Relaxed structures: Ga4TeSe2S

The Se and Te atoms of Ga4TeSe2S were arranged in different patterns on the sites that they share. All patterns used one cell of 16 atoms with 6 of these sites, and the atoms and the lattice relaxed.

Ga4TeSe2S (P3m1), P3m1 order with 25% unlike pairs, relaxed in PBE+D3(BJ) (GPAW):
{"group": "P3m1", "cell": {"a": 3.819, "c": 15.865}, "sites": [["Ga", "1b", "1/3", "2/3", 0.4107], ["Ga", "1b", "1/3", "2/3", 0.5649], ["Ga", "1c", "2/3", "1/3", 0.0833], ["Ga", "1c", "2/3", "1/3", 0.9287], ["S", "1a", 0, 0, 0.3479], ["Se", "1b", "1/3", "2/3", 0.1563], ["Se", "1b", "1/3", "2/3", 0.855], ["Te", "1a", 0, 0, 0.6531]]}

Ga4TeSe2S (P3m1), P3m1 order with 12% unlike pairs, relaxed in PBE+D3(BJ) (GPAW):
{"group": "P3m1", "cell": {"a": 3.82, "c": 31.789}, "sites": [["Ga", "1a", 0, 0, 0.039], ["Ga", "1a", 0, 0, 0.4609], ["Ga", "1a", 0, 0, 0.538], ["Ga", "1a", 0, 0, 0.9621], ["Ga", "1c", "2/3", "1/3", 0.2204], ["Ga", "1c", "2/3", "1/3", 0.2974], ["Ga", "1c", "2/3", "1/3", 0.7086], ["Ga", "1c", "2/3", "1/3", 0.7859], ["S", "1b", "1/3", "2/3", 0.3287], ["S", "1b", "1/3", "2/3", 0.8173], ["Se", "1b", "1/3", "2/3", 0.6721], ["Se", "1c", "2/3", "1/3", 0.0758], ["Se", "1c", "2/3", "1/3", 0.4245], ["Se", "1c", "2/3", "1/3", 0.5748], ["Te", "1b", "1/3", "2/3", 0.1764], ["Te", "1c", "2/3", "1/3", 0.9182]]}

Ga4TeSe2S (P3m1), P3m1 order with 0% unlike pairs, relaxed in PBE+D3(BJ) (GPAW):
{"group": "P3m1", "cell": {"a": 3.819, "c": 31.762}, "sites": [["Ga", "1a", 0, 0, 0.0401], ["Ga", "1a", 0, 0, 0.452], ["Ga", "1a", 0, 0, 0.529], ["Ga", "1a", 0, 0, 0.9629], ["Ga", "1c", "2/3", "1/3", 0.2111], ["Ga", "1c", "2/3", "1/3", 0.2885], ["Ga", "1c", "2/3", "1/3", 0.7223], ["Ga", "1c", "2/3", "1/3", 0.7994], ["S", "1b", "1/3", "2/3", 0.3197], ["S", "1b", "1/3", "2/3", 0.8306], ["Se", "1b", "1/3", "2/3", 0.1745], ["Se", "1c", "2/3", "1/3", 0.0768], ["Se", "1c", "2/3", "1/3", 0.4155], ["Se", "1c", "2/3", "1/3", 0.9263], ["Te", "1b", "1/3", "2/3", 0.6782], ["Te", "1c", "2/3", "1/3", 0.5732]]}
